Computed properties of La2AlTaO7 (Cmmm)

La2AlTaO7 was built from La2LuTaO7 (Cmmm; itself made from La3TaO7 by substitution) by replacing Lu by Al.

The geometry is from PBE (VASP, 520 eV cutoff) under symmetry constraints. Single-point runs followed with the hybrid HSE06 (VASP) and r2SCAN (VASP). Values from the machine-learned potential MACE-MPA-0 follow a separate relaxation.

Computing times, on virtual CPUs of a shared server
Method | k-points | One run
PBE (VASP) | 4×4×6 | 3.6 min on 1 CPU
r2SCAN (VASP) | 4×4×6 | 12 min on 1 CPU
HSE06 (VASP) | 2×2×3 | 5.4 min on 2 CPUs
MACE-MPA-0 | n/a | under 1 s on 1 CPU
One run is the wall time to compute the 11-atom cell from scratch, at fixed geometry with those k-points, plus any analysis of its bands, orbitals and charges, which differs between methods.

A machine-learned potential finds that this structure, once disturbed, distorts and gains at least 353 meV per atom.

data_La2AlTaO7
_symmetry_space_group_name_H-M 'Cmmm'
_symmetry_Int_Tables_number 65
_cell_length_a 7.749
_cell_length_b 10.968
_cell_length_c 3.795
_cell_angle_alpha 90
_cell_angle_beta 90
_cell_angle_gamma 90
loop_
_atom_site_label
_atom_site_fract_x
_atom_site_fract_y
_atom_site_fract_z
O1 0 0.5 0.5
O2 0.31 0.1248 0
O3 0 0.1123 0.5
La1 0.25 0.25 0.5
Al1 0 0 0
Ta1 0 0.5 0

La has 6 O at 2.39 to 2.46 Å; Ta has 6 O at 1.90 to 2.01 Å; Al has 8 O at 2.26 to 2.76 Å.

At 0 K, MACE-MPA-0 finds it unstable, with imaginary vibration at the zone centre (down to 331i cm⁻¹).

Property | Method and value
Band gap (eV) | PBE gives 0.66, HSE06 gives 1.92, r2SCAN gives 1.19
Formation energy (eV/atom) | PBE gives −2.781, MACE-MPA-0 gives −2.942
Volume per atom (Å³) | PBE gives 14.66, MACE-MPA-0 gives 14.49
Harmonic-mean electron mass (m_e) | PBE gives 0.292

In PBE the gap is indirect; the valence edge is mainly O p.